Relaxed structures: La2Y3LuO9

A uniaxial stress strained La2Y3LuO9 along [0001]. Positive strain is tensile. The atoms and the rest of the lattice relaxed, so that the only stress is the imposed one.

La2Y3LuO9 (P3m1), -1.2% uniaxial strain along [0001], relaxed in r2SCAN (VASP):
{"group": "P3m1", "cell": {"a": 3.753, "c": 17.558}, "sites": [["La", "1a", 0, 0, 0.9262], ["La", "1c", "2/3", "1/3", 0.7404], ["Lu", "1a", 0, 0, 0.2539], ["O", "1a", 0, 0, 0.1284], ["O", "1a", 0, 0, 0.4421], ["O", "1a", 0, 0, 0.7832], ["O", "1b", "1/3", "2/3", 0.0158], ["O", "1b", "1/3", "2/3", 0.3315], ["O", "1b", "1/3", "2/3", 0.6529], ["O", "1c", "2/3", "1/3", 0.225], ["O", "1c", "2/3", "1/3", 0.5395], ["O", "1c", "2/3", "1/3", 0.8849], ["Y", "1a", 0, 0, 0.5709], ["Y", "1c", "2/3", "1/3", 0.0958], ["Y", "1c", "2/3", "1/3", 0.4095]]}

La2Y3LuO9 (P3m1), -1.2% uniaxial strain along [0001], relaxed in PBEsol (GPAW):
{"group": "P3m1", "cell": {"a": 3.731, "c": 17.341}, "sites": [["La", "1a", 0, 0, 0.9264], ["La", "1c", "2/3", "1/3", 0.74], ["Lu", "1a", 0, 0, 0.2542], ["O", "1a", 0, 0, 0.1283], ["O", "1a", 0, 0, 0.4421], ["O", "1a", 0, 0, 0.7834], ["O", "1b", "1/3", "2/3", 0.0159], ["O", "1b", "1/3", "2/3", 0.3319], ["O", "1b", "1/3", "2/3", 0.6526], ["O", "1c", "2/3", "1/3", 0.2253], ["O", "1c", "2/3", "1/3", 0.5395], ["O", "1c", "2/3", "1/3", 0.8843], ["Y", "1a", 0, 0, 0.5708], ["Y", "1c", "2/3", "1/3", 0.0958], ["Y", "1c", "2/3", "1/3", 0.4096]]}

La2Y3LuO9 (P3m1), -2.4% uniaxial strain along [0001], relaxed in r2SCAN (VASP):
{"group": "P3m1", "cell": {"a": 3.765, "c": 17.344}, "sites": [["La", "1a", 0, 0, 0.9264], ["La", "1c", "2/3", "1/3", 0.7403], ["Lu", "1a", 0, 0, 0.2543], ["O", "1a", 0, 0, 0.128], ["O", "1a", 0, 0, 0.4414], ["O", "1a", 0, 0, 0.7829], ["O", "1b", "1/3", "2/3", 0.0158], ["O", "1b", "1/3", "2/3", 0.3314], ["O", "1b", "1/3", "2/3", 0.6529], ["O", "1c", "2/3", "1/3", 0.2258], ["O", "1c", "2/3", "1/3", 0.5399], ["O", "1c", "2/3", "1/3", 0.8852], ["Y", "1a", 0, 0, 0.571], ["Y", "1c", "2/3", "1/3", 0.0957], ["Y", "1c", "2/3", "1/3", 0.4091]]}

La2Y3LuO9 (P3m1), -2.4% uniaxial strain along [0001], relaxed in PBEsol (GPAW):
{"group": "P3m1", "cell": {"a": 3.743, "c": 17.13}, "sites": [["La", "1a", 0, 0, 0.9266], ["La", "1c", "2/3", "1/3", 0.7397], ["Lu", "1a", 0, 0, 0.2547], ["O", "1a", 0, 0, 0.1279], ["O", "1a", 0, 0, 0.4413], ["O", "1a", 0, 0, 0.783], ["O", "1b", "1/3", "2/3", 0.016], ["O", "1b", "1/3", "2/3", 0.3319], ["O", "1b", "1/3", "2/3", 0.6525], ["O", "1c", "2/3", "1/3", 0.2261], ["O", "1c", "2/3", "1/3", 0.5398], ["O", "1c", "2/3", "1/3", 0.8847], ["Y", "1a", 0, 0, 0.5709], ["Y", "1c", "2/3", "1/3", 0.0957], ["Y", "1c", "2/3", "1/3", 0.4091]]}

La2Y3LuO9 (P3m1), -3.6% uniaxial strain along [0001], relaxed in r2SCAN (VASP):
{"group": "P3m1", "cell": {"a": 3.778, "c": 17.131}, "sites": [["La", "1a", 0, 0, 0.9266], ["La", "1c", "2/3", "1/3", 0.74], ["Lu", "1a", 0, 0, 0.255], ["O", "1a", 0, 0, 0.1277], ["O", "1a", 0, 0, 0.4405], ["O", "1a", 0, 0, 0.7824], ["O", "1b", "1/3", "2/3", 0.0159], ["O", "1b", "1/3", "2/3", 0.3314], ["O", "1b", "1/3", "2/3", 0.6527], ["O", "1c", "2/3", "1/3", 0.2267], ["O", "1c", "2/3", "1/3", 0.5402], ["O", "1c", "2/3", "1/3", 0.8856], ["Y", "1a", 0, 0, 0.5711], ["Y", "1c", "2/3", "1/3", 0.0957], ["Y", "1c", "2/3", "1/3", 0.4085]]}

La2Y3LuO9 (P3m1), -3.6% uniaxial strain along [0001], relaxed in PBEsol (GPAW):
{"group": "P3m1", "cell": {"a": 3.756, "c": 16.92}, "sites": [["La", "1a", 0, 0, 0.9269], ["La", "1c", "2/3", "1/3", 0.7395], ["Lu", "1a", 0, 0, 0.2553], ["O", "1a", 0, 0, 0.1275], ["O", "1a", 0, 0, 0.4405], ["O", "1a", 0, 0, 0.7826], ["O", "1b", "1/3", "2/3", 0.0161], ["O", "1b", "1/3", "2/3", 0.3318], ["O", "1b", "1/3", "2/3", 0.6524], ["O", "1c", "2/3", "1/3", 0.227], ["O", "1c", "2/3", "1/3", 0.5402], ["O", "1c", "2/3", "1/3", 0.8852], ["Y", "1a", 0, 0, 0.571], ["Y", "1c", "2/3", "1/3", 0.0956], ["Y", "1c", "2/3", "1/3", 0.4085]]}

La2Y3LuO9 (P3m1), -3.6% uniaxial strain along [0001], other dimensions held, relaxed in r2SCAN (VASP):
{"group": "P3m1", "cell": {"a": 3.741, "c": 17.131}, "sites": [["La", "1a", 0, 0, 0.9269], ["La", "1c", "2/3", "1/3", 0.7398], ["Lu", "1a", 0, 0, 0.2551], ["O", "1a", 0, 0, 0.1277], ["O", "1a", 0, 0, 0.4409], ["O", "1a", 0, 0, 0.783], ["O", "1b", "1/3", "2/3", 0.0159], ["O", "1b", "1/3", "2/3", 0.3314], ["O", "1b", "1/3", "2/3", 0.6527], ["O", "1c", "2/3", "1/3", 0.2264], ["O", "1c", "2/3", "1/3", 0.5401], ["O", "1c", "2/3", "1/3", 0.885], ["Y", "1a", 0, 0, 0.5714], ["Y", "1c", "2/3", "1/3", 0.0953], ["Y", "1c", "2/3", "1/3", 0.4084]]}

La2Y3LuO9 (P3m1), -3.6% uniaxial strain along [0001], other dimensions held, relaxed in PBEsol (GPAW):
{"group": "P3m1", "cell": {"a": 3.72, "c": 16.92}, "sites": [["La", "1a", 0, 0, 0.9272], ["La", "1c", "2/3", "1/3", 0.7393], ["Lu", "1a", 0, 0, 0.2554], ["O", "1a", 0, 0, 0.1275], ["O", "1a", 0, 0, 0.4408], ["O", "1a", 0, 0, 0.7831], ["O", "1b", "1/3", "2/3", 0.0161], ["O", "1b", "1/3", "2/3", 0.3318], ["O", "1b", "1/3", "2/3", 0.6523], ["O", "1c", "2/3", "1/3", 0.2267], ["O", "1c", "2/3", "1/3", 0.5402], ["O", "1c", "2/3", "1/3", 0.8846], ["Y", "1a", 0, 0, 0.5714], ["Y", "1c", "2/3", "1/3", 0.0953], ["Y", "1c", "2/3", "1/3", 0.4085]]}
